Crystal record: Hg4SSeTe2 (Pmm2)

Hg4SSeTe2 was derived from Pb4SSeTe2 (Pmm2; itself made from Pb2SSe by substitution) by replacing Pb by Hg.

Structure relaxed by PBE in the program Quantum ESPRESSO. Relaxed separately: the machine-learned potential PET-MAD-S 1.6.

Computing times, on virtual CPUs of a shared server
Method | k-points | One run
PBE (Quantum ESPRESSO) | 8×6×4 | 2.5 min on 16 CPUs
SCAN (VASP) | 8×6×4 | not given
HSE06 (VASP) | 5×3×2 | not given
PET-MAD-S 1.6 | n/a | under 1 s on 1 CPU
One run is the wall time to compute the 8-atom cell from scratch, at fixed geometry with those k-points, plus any analysis of its bands, orbitals and charges, which differs between methods.

A machine-learned potential finds that this structure, once disturbed, distorts and gains at least 84 meV per atom. The density of states is a broadened average over interpolated bands, and can be 20% or more from the value at the Fermi level itself. The formation energy's elemental references include the S8 molecule.

data_Hg4SSeTe2
_symmetry_space_group_name_H-M 'Pmm2'
_symmetry_Int_Tables_number 25
_cell_length_a 4.099
_cell_length_b 6.073
_cell_length_c 8.359
_cell_angle_alpha 90
_cell_angle_beta 90
_cell_angle_gamma 90
loop_
_atom_site_label
_atom_site_fract_x
_atom_site_fract_y
_atom_site_fract_z
S1 0 0.5 0.5095
Se1 0.5 0 0.7386
Te1 0 0.5 0.9924
Te2 0.5 0 0.2596
Hg1 0 0 0.9857
Hg2 0.5 0.5 0.2748
Hg3 0 0 0.5136
Hg4 0.5 0.5 0.7258

Property | Method and value
Formation energy (eV/atom) | PBE gives −0.012, PET-MAD-S 1.6 gives −0.066
Volume per atom (Å³) | PBE gives 26.01, PET-MAD-S 1.6 gives 25.56
Density of states at E_F (states/eV per atom) | PBE gives 0.48

It has no band gap in PBE. With 11×8×6 k-points in place of 8×6×4, PBE gives a density of states at E_F of 0.54 states/eV per atom.

At 0 K, local-orbital PBE in the program CP2K finds it unstable, with imaginary vibration at the zone centre (down to 83i cm⁻¹).